Relaxed structures: TiSe2

Shear strain was applied to TiSe2 between [1-100] and [0001]. The strain is the decrease of the right angle between them, in hundredths of a radian. Only the atoms relaxed in the strained cells.

TiSe2 (P-3m1), +1.5% shear strain between [1-100] and [0001], relaxed in r2SCAN+D3(BJ):
{"group": "C2/m", "cell": {"a": 6.122, "b": 3.534, "c": 6.041, "beta": 90.86}, "sites": [["Se", "4i", 0.1701, 0.5, 0.2518], ["Ti", "2a", 0, 0, 0]]}

TiSe2 (P-3m1), +1.5% shear strain between [1-100] and [0001], relaxed in rVV10:
{"group": "C2/m", "cell": {"a": 6.203, "b": 3.581, "c": 6.06, "beta": 90.86}, "sites": [["Se", "4i", 0.1701, 0.5, 0.2556], ["Ti", "2a", 0, 0, 0]]}

TiSe2 (P-3m1), +3% shear strain between [1-100] and [0001], relaxed in r2SCAN+D3(BJ):
{"group": "C2/m", "cell": {"a": 6.122, "b": 3.534, "c": 6.042, "beta": 91.72}, "sites": [["Se", "4i", 0.1736, 0.5, 0.2518], ["Ti", "2a", 0, 0, 0]]}

TiSe2 (P-3m1), +3% shear strain between [1-100] and [0001], relaxed in rVV10:
{"group": "C2/m", "cell": {"a": 6.203, "b": 3.581, "c": 6.06, "beta": 91.72}, "sites": [["Se", "4i", 0.1736, 0.5, 0.2556], ["Ti", "2a", 0, 0, 0]]}

TiSe2 (P-3m1), +4.5% shear strain between [1-100] and [0001], relaxed in r2SCAN+D3(BJ):
{"group": "C2/m", "cell": {"a": 6.123, "b": 3.534, "c": 6.043, "beta": 92.58}, "sites": [["Se", "4i", 0.1771, 0.5, 0.2518], ["Ti", "2a", 0, 0, 0]]}

TiSe2 (P-3m1), +4.5% shear strain between [1-100] and [0001], relaxed in rVV10:
{"group": "C2/m", "cell": {"a": 6.204, "b": 3.581, "c": 6.061, "beta": 92.58}, "sites": [["Se", "4i", 0.1771, 0.5, 0.2555], ["Ti", "2a", 0, 0, 0]]}
